Relaxed structures: Ti4SnN2O

In Ti4SnN2O, a fraction x of the Sn atoms was replaced by Ge. Every composition used one cell of 16 atoms with 2 of these sites, and the atoms and the lattice relaxed.

Ti4SnN2O (Amm2), relaxed in r2SCAN:
{"group": "Amm2", "cell": {"a": 11.826, "b": 3.064, "c": 5.304}, "sites": [["N", "4c", 0.2908, 0, 0.6666], ["O", "2b", 0.5, 0, 0.3333], ["Sn", "2a", 0, 0, 0.9999], ["Ti", "4c", 0.1979, 0, 0.3332], ["Ti", "4c", 0.3821, 0, 0.0003]]}

Ti4SnN2O (Amm2), relaxed in PBEsol:
{"group": "Amm2", "cell": {"a": 11.765, "b": 3.041, "c": 5.261}, "sites": [["N", "4c", 0.29, 0, 0.6666], ["O", "2b", 0.5, 0, 0.3333], ["Sn", "2a", 0, 0, 0.9999], ["Ti", "4c", 0.198, 0, 0.3332], ["Ti", "4c", 0.3823, 0, 0.0003]]}

Ti4SnN2O (Amm2), relaxed in HSE06:
{"group": "Amm2", "cell": {"a": 11.769, "b": 3.051, "c": 5.277}, "sites": [["N", "4c", 0.2904, 0, 0.6667], ["O", "2b", 0.5, 0, 0.3332], ["Sn", "2a", 0, 0, 0.9997], ["Ti", "4c", 0.1985, 0, 0.333], ["Ti", "4c", 0.3811, 0, 0.0005]]}

Ti4SnN2O (Amm2), relaxed in HSEsol:
{"group": "Amm2", "cell": {"a": 11.681, "b": 3.027, "c": 5.236}, "sites": [["N", "4c", 0.2903, 0, "2/3"], ["O", "2b", 0.5, 0, 0.3333], ["Sn", "2a", 0, 0, 0.9997], ["Ti", "4c", 0.1983, 0, 0.3331], ["Ti", "4c", 0.3816, 0, 0.0004]]}

Ti8SnGeN4O2 (Imm2), relaxed in PBEsol:
{"group": "Imm2", "cell": {"a": 3.016, "b": 23.208, "c": 5.218}, "sites": [["Ge", "2a", 0, 0, 0.0011], ["N", "4d", 0, 0.1425, 0.6673], ["N", "4d", 0, 0.3565, 0.6664], ["O", "4d", 0, 0.2501, 0.3336], ["Sn", "2b", 0, 0.5, 0.9955], ["Ti", "4d", 0, 0.0965, 0.3298], ["Ti", "4d", 0, 0.1902, 0.9994], ["Ti", "4d", 0, 0.3101, 0.0015], ["Ti", "4d", 0, 0.4052, 0.3371]]}

Ti8SnGeN4O2 (Imm2), relaxed in HSE06:
{"group": "Imm2", "cell": {"a": 3.027, "b": 23.2, "c": 5.235}, "sites": [["Ge", "2a", 0, 0, 0.9986], ["N", "4d", 0, 0.1428, 0.3325], ["N", "4d", 0, 0.3565, 0.3339], ["O", "4d", 0, 0.2501, 0.6665], ["Sn", "2b", 0, 0.5, 0.0048], ["Ti", "4d", 0, 0.0968, 0.6704], ["Ti", "4d", 0, 0.1896, 0.9994], ["Ti", "4d", 0, 0.3107, 0.9993], ["Ti", "4d", 0, 0.4049, 0.6628]]}

Ti8SnGeN4O2 (Imm2), relaxed in HSEsol:
{"group": "Imm2", "cell": {"a": 3.003, "b": 23.03, "c": 5.194}, "sites": [["Ge", "2a", 0, 0, 0.9985], ["N", "4d", 0, 0.1427, 0.3325], ["N", "4d", 0, 0.3565, 0.334], ["O", "4d", 0, 0.2501, 0.6664], ["Sn", "2b", 0, 0.5, 0.0048], ["Ti", "4d", 0, 0.0967, 0.6705], ["Ti", "4d", 0, 0.1899, 0.9995], ["Ti", "4d", 0, 0.3105, 0.9993], ["Ti", "4d", 0, 0.405, 0.6629]]}

Ti4GeN2O (Amm2), relaxed in r2SCAN:
{"group": "Amm2", "cell": {"a": 11.427, "b": 3.016, "c": 5.235}, "sites": [["Ge", "2a", 0, 0, 0.0005], ["N", "4c", 0.2814, 0, 0.6666], ["O", "2b", 0.5, 0, 0.3335], ["Ti", "4c", 0.183, 0, 0.3332], ["Ti", "4c", 0.3771, 0, 0.9999]]}

Ti4GeN2O (Amm2), relaxed in PBEsol:
{"group": "Amm2", "cell": {"a": 11.394, "b": 2.99, "c": 5.189}, "sites": [["Ge", "2a", 0, 0, 0.0004], ["N", "4c", 0.2809, 0, 0.6666], ["O", "2b", 0.5, 0, 0.3335], ["Ti", "4c", 0.1834, 0, 0.3332], ["Ti", "4c", 0.3775, 0, 0.9999]]}

Ti4GeN2O (Amm2), relaxed in HSE06:
{"group": "Amm2", "cell": {"a": 11.378, "b": 3.002, "c": 5.21}, "sites": [["Ge", "2a", 0, 0, 0.0005], ["N", "4c", 0.2812, 0, 0.6665], ["O", "2b", 0.5, 0, 0.3335], ["Ti", "4c", 0.184, 0, 0.3332], ["Ti", "4c", 0.3762, 0, 0.9999]]}

Ti4GeN2O (Amm2), relaxed in HSEsol:
{"group": "Amm2", "cell": {"a": 11.302, "b": 2.978, "c": 5.169}, "sites": [["Ge", "2a", 0, 0, 0.0005], ["N", "4c", 0.2811, 0, 0.6665], ["O", "2b", 0.5, 0, 0.3335], ["Ti", "4c", 0.1839, 0, 0.3332], ["Ti", "4c", 0.3767, 0, 0.9999]]}
